Relaxed structures: Ca8Zn6AlCd

In Ca8Zn6AlCd, every Zn atom was replaced by Li, Mg or Hg. Each began in the structure of Ca8Zn6AlCd, and the atoms and the lattice relaxed within its symmetry.

Ca8Zn6AlCd (Cmmm), relaxed in PBEsol (Quantum ESPRESSO):
{"group": "Cmmm", "cell": {"a": 7.289, "b": 14.6, "c": 7.227}, "sites": [["Al", "2d", 0, 0, 0.5], ["Ca", "16r", 0.2486, 0.1276, 0.2514], ["Cd", "2b", 0, 0.5, 0], ["Zn", "2a", 0, 0, 0], ["Zn", "2c", 0, 0.5, 0.5], ["Zn", "4i", 0, 0.2507, 0], ["Zn", "4j", 0, 0.2487, 0.5]]}

Ca8Li6AlCd (Cmmm), relaxed in PBEsol (Quantum ESPRESSO):
{"group": "Cmmm", "cell": {"a": 7.764, "b": 15.511, "c": 7.637}, "sites": [["Al", "2d", 0, 0, 0.5], ["Ca", "16r", 0.2479, 0.1186, 0.2527], ["Cd", "2b", 0, 0.5, 0], ["Li", "2a", 0, 0, 0], ["Li", "2c", 0, 0.5, 0.5], ["Li", "4i", 0, 0.2545, 0], ["Li", "4j", 0, 0.2467, 0.5]]}

Ca8Mg6AlCd (Cmmm), relaxed in PBEsol (Quantum ESPRESSO):
{"group": "Cmmm", "cell": {"a": 7.647, "b": 15.547, "c": 7.754}, "sites": [["Al", "2d", 0, 0, 0.5], ["Ca", "16r", 0.2478, 0.1201, 0.2517], ["Cd", "2b", 0, 0.5, 0], ["Mg", "2a", 0, 0, 0], ["Mg", "2c", 0, 0.5, 0.5], ["Mg", "4i", 0, 0.2487, 0], ["Mg", "4j", 0, 0.2515, 0.5]]}

Ca8Hg6AlCd (Cmmm), relaxed in PBEsol (Quantum ESPRESSO):
{"group": "Cmmm", "cell": {"a": 7.463, "b": 14.822, "c": 7.44}, "sites": [["Al", "2d", 0, 0, 0.5], ["Ca", "16r", 0.2488, 0.1261, 0.2511], ["Cd", "2b", 0, 0.5, 0], ["Hg", "2a", 0, 0, 0], ["Hg", "2c", 0, 0.5, 0.5], ["Hg", "4i", 0, 0.2527, 0], ["Hg", "4j", 0, 0.2468, 0.5]]}

Ca8Li6AlCd (Cmmm), held on the lattice of Ca8Zn6AlCd, relaxed in r2SCAN (VASP):
{"group": "Cmmm", "cell": {"a": 7.408, "b": 14.796, "c": 7.334}, "sites": [["Al", "2d", 0, 0, 0.5], ["Ca", "16r", 0.2482, 0.1213, 0.2518], ["Cd", "2b", 0, 0.5, 0], ["Li", "2a", 0, 0, 0], ["Li", "2c", 0, 0.5, 0.5], ["Li", "4i", 0, 0.2556, 0], ["Li", "4j", 0, 0.245, 0.5]]}

Ca8Li6AlCd (Cmmm), held on the lattice of Ca8Zn6AlCd, relaxed in PBEsol (Quantum ESPRESSO):
{"group": "Cmmm", "cell": {"a": 7.289, "b": 14.6, "c": 7.227}, "sites": [["Al", "2d", 0, 0, 0.5], ["Ca", "16r", 0.2482, 0.1216, 0.2517], ["Cd", "2b", 0, 0.5, 0], ["Li", "2a", 0, 0, 0], ["Li", "2c", 0, 0.5, 0.5], ["Li", "4i", 0, 0.2557, 0], ["Li", "4j", 0, 0.245, 0.5]]}
